Relaxed structures: Sc2InAlN4

One point defect at a time was put into Sc2InAlN4: N vacancy (next to 2 Al, 2 In and 2 Sc); Al-on-In antisite. The perfect cell has 48 atoms. Its lattice was held, and the atoms relaxed.

A neutral N vacancy (next to 2 Al, 2 In and 2 Sc) in Sc2InAlN4 (Cmmm), 48-atom cell, relaxed in r2SCAN:
47
Lattice="3.1426 -4.4583 6.2484 3.1426 4.4583 6.2484 -6.2851 0 6.2484" pbc="T T T"
In -0.026 0 1.584
N -1.753 0 3.106
Al -3.272 0 4.49
In -0.084 0 4.777
Sc 1.603 -2.222 6.251
N -4.469 0 6.253
N 1.84 0 6.261
Sc 1.603 2.222 6.251
In -0.049 0 7.709
N 0.002 -2.328 7.8
N 3.162 -2.167 7.814
N -3.111 -2.06 7.807
Al 3.144 0 7.8
N -3.111 2.06 7.807
N 3.162 2.167 7.814
N 0.002 2.328 7.8
Al -3.292 0 8.006
N 4.559 0 9.345
Sc -1.581 -2.203 9.359
Sc 1.57 -2.22 9.364
Sc 4.696 -2.226 9.393
N -4.621 0 9.441
N -1.746 0 9.415
N 1.682 0 9.355
Sc -1.581 2.203 9.359
Sc 1.57 2.22 9.364
Sc 4.696 2.226 9.393
N 0.032 -2.383 10.938
N -3.125 -2.172 10.939
N 3.147 -2.11 10.934
In -0.006 0 10.901
Al 3.161 0 10.907
N 3.147 2.11 10.934
N -3.125 2.172 10.939
N 0.032 2.383 10.938
Al -3.143 0 10.996
Sc -1.535 -2.265 12.498
Sc 1.607 -2.144 12.491
N -1.64 0 12.495
N 1.711 0 12.493
N 4.571 0 12.496
Sc 1.607 2.144 12.491
Sc -1.535 2.265 12.498
Al 3.165 0 14.034
In -0.02 0 14.067
N 1.673 0 15.574
In -0.016 0 17.199

A neutral N vacancy (next to 2 Al, 2 In and 2 Sc) in Sc2InAlN4 (Cmmm), 48-atom cell, relaxed in PBEsol:
47
Lattice="3.1299 -4.4453 6.2243 3.1299 4.4453 6.2243 -6.2598 0 6.2243" pbc="T T T"
In -0.024 0 1.578
Sc 1.551 -2.224 3.131
N -1.746 0 3.097
Sc 1.551 2.224 3.131
Al -3.252 0 4.492
In -0.086 0 4.759
Sc 1.593 -2.214 6.227
N -4.438 0 6.228
N 1.824 0 6.237
Sc 1.593 2.214 6.227
In -0.058 0 7.676
N 0.001 -2.32 7.771
N 3.149 -2.158 7.783
N -3.098 -2.062 7.775
Al 3.128 0 7.774
N -3.098 2.062 7.775
N 3.149 2.158 7.783
N 0.001 2.32 7.771
Al -3.27 0 7.959
Sc -1.572 -2.2 9.324
Sc 1.565 -2.212 9.329
N 1.681 0 9.319
N 4.538 0 9.313
Sc -1.572 2.2 9.324
Sc 1.565 2.212 9.329
N -4.598 0 9.407
N -1.74 0 9.371
N 0.032 -2.372 10.898
N -3.113 -2.161 10.896
N 3.134 -2.108 10.892
Al -3.135 0 10.945
In -0.007 0 10.856
Al 3.147 0 10.865
N 3.134 2.108 10.892
N -3.113 2.161 10.896
N 0.032 2.372 10.898
Sc -1.532 -2.252 12.45
Sc 1.597 -2.131 12.443
N -1.642 0 12.447
N 1.712 0 12.444
N 4.549 0 12.448
Sc 1.597 2.131 12.443
Sc -1.532 2.252 12.45
In -0.021 0 14.014
Al 3.15 0 13.986
N 1.672 0 15.512
In -0.014 0 17.134

A neutral Al-on-In antisite in Sc2InAlN4 (Cmmm), 48-atom cell, relaxed in r2SCAN:
{"group": "C2/m", "cell": {"a": 13.988, "b": 8.917, "c": 8.863, "beta": 108.13}, "sites": [["Al", "2a", 0, 0, 0], ["Al", "2c", 0, 0, 0.5], ["Al", "2d", 0, 0.5, 0.5], ["Al", "4i", 0.16, 0.5, 0.3324], ["Al", "4i", 0.1636, 0, 0.8262], ["In", "2b", 0, 0.5, 0], ["In", "4i", 0.1661, 0, 0.3365], ["In", "4i", 0.1677, 0.5, 0.8336], ["N", "4g", 0, 0.2384, 0], ["N", "4h", 0, 0.2422, 0.5], ["N", "4i", 0.0064, 0.5, 0.2685], ["N", "4i", 0.0071, 0, 0.7519], ["N", "4i", 0.1567, 0.5, 0.5656], ["N", "4i", 0.1572, 0, 0.0678], ["N", "4i", 0.1583, 0, 0.5897], ["N", "4i", 0.1745, 0.5, 0.1024], ["N", "8j", 0.1668, 0.2412, 0.8334], ["N", "8j", 0.1672, 0.2626, 0.3339], ["Sc", "8j", 0.0005, 0.2461, 0.7478], ["Sc", "8j", 0.1653, 0.2463, 0.5823], ["Sc", "8j", 0.1668, 0.2501, 0.0841]]}

A neutral Al-on-In antisite in Sc2InAlN4 (Cmmm), 48-atom cell, relaxed in PBEsol:
{"group": "C2/m", "cell": {"a": 13.934, "b": 8.891, "c": 8.828, "beta": 108.14}, "sites": [["Al", "2a", 0, 0, 0], ["Al", "2c", 0, 0, 0.5], ["Al", "2d", 0, 0.5, 0.5], ["Al", "4i", 0.1639, 0.5, 0.3333], ["Al", "4i", 0.1641, 0, 0.8275], ["In", "2b", 0, 0.5, 0], ["In", "4i", 0.166, 0, 0.3357], ["In", "4i", 0.1674, 0.5, 0.8334], ["N", "4g", 0, 0.2379, 0], ["N", "4h", 0, 0.24, 0.5], ["N", "4i", 0.0071, 0.5, 0.2692], ["N", "4i", 0.0072, 0, 0.7503], ["N", "4i", 0.1564, 0.5, 0.5656], ["N", "4i", 0.1567, 0, 0.0662], ["N", "4i", 0.1629, 0, 0.5922], ["N", "4i", 0.1747, 0.5, 0.1018], ["N", "8j", 0.1668, 0.241, 0.8335], ["N", "8j", 0.1673, 0.2617, 0.3337], ["Sc", "8j", 0.0002, 0.2467, 0.7477], ["Sc", "8j", 0.1656, 0.2468, 0.5826], ["Sc", "8j", 0.1667, 0.25, 0.0837]]}
